Relaxed structures: MgPt4Zn2Ge

The amount of Ni in MgPt4Zn2Ge was varied, by putting it in place of one Zn atom (next to 4 Ge and 8 Pt) in cells of 32 and 16 atoms. In each cell the atoms and the lattice relaxed.

MgPt4Zn2Ge (P4/mmm), relaxed in PBEsol (VASP):
{"group": "P4/mmm", "cell": {"a": 4.016, "c": 7.218}, "sites": [["Ge", "1d", 0.5, 0.5, 0.5], ["Mg", "1a", 0, 0, 0], ["Pt", "4i", 0, 0.5, 0.2603], ["Zn", "1b", 0, 0, 0.5], ["Zn", "1c", 0.5, 0.5, 0]]}

Ni substituting for Zn (next to 4 Ge and 8 Pt) in MgPt4Zn2Ge (P4/mmm), 12.5% Ni, relaxed in r2SCAN (VASP):
{"group": "I4/mmm", "cell": {"a": 8.034, "c": 14.511}, "sites": [["Ge", "8h", 0.2386, 0.2386, 0], ["Mg", "4d", 0, 0.5, 0.25], ["Mg", "4e", 0, 0, 0.2525], ["Ni", "2a", 0, 0, 0], ["Pt", "16n", 0, 0.2489, 0.1228], ["Pt", "16n", 0, 0.2499, 0.3819], ["Zn", "2b", 0, 0, 0.5], ["Zn", "4c", 0, 0.5, 0], ["Zn", "8f", 0.25, 0.25, 0.25]]}

Ni substituting for Zn (next to 4 Ge and 8 Pt) in MgPt4Zn2Ge (P4/mmm), 12.5% Ni, relaxed in PBEsol (VASP):
{"group": "I4/mmm", "cell": {"a": 7.986, "c": 14.502}, "sites": [["Ge", "8h", 0.2387, 0.2387, 0], ["Mg", "4d", 0, 0.5, 0.25], ["Mg", "4e", 0, 0, 0.2527], ["Ni", "2a", 0, 0, 0], ["Pt", "16n", 0, 0.2487, 0.1227], ["Pt", "16n", 0, 0.2501, 0.3822], ["Zn", "2b", 0, 0, 0.5], ["Zn", "4c", 0, 0.5, 0], ["Zn", "8f", 0.25, 0.25, 0.25]]}

Ni substituting for Zn (next to 4 Ge and 8 Pt) in MgPt4Zn2Ge (P4/mmm), 25% Ni, spin-polarized, relaxed in r2SCAN (VASP):
{"group": "I4/mmm", "cell": {"a": 5.689, "c": 14.391}, "sites": [["Ge", "4c", 0, 0.5, 0], ["Mg", "4e", 0, 0, 0.2507], ["Ni", "2a", 0, 0, 0], ["Pt", "16m", 0.2487, 0.2487, 0.1197], ["Zn", "2b", 0, 0, 0.5], ["Zn", "4d", 0, 0.5, 0.25]]}

Ni substituting for Zn (next to 4 Ge and 8 Pt) in MgPt4Zn2Ge (P4/mmm), 25% Ni, spin-polarized, relaxed in PBEsol (VASP):
{"group": "I4/mmm", "cell": {"a": 5.649, "c": 14.4}, "sites": [["Ge", "4c", 0, 0.5, 0], ["Mg", "4e", 0, 0, 0.251], ["Ni", "2a", 0, 0, 0], ["Pt", "16m", 0.2484, 0.2484, 0.1196], ["Zn", "2b", 0, 0, 0.5], ["Zn", "4d", 0, 0.5, 0.25]]}
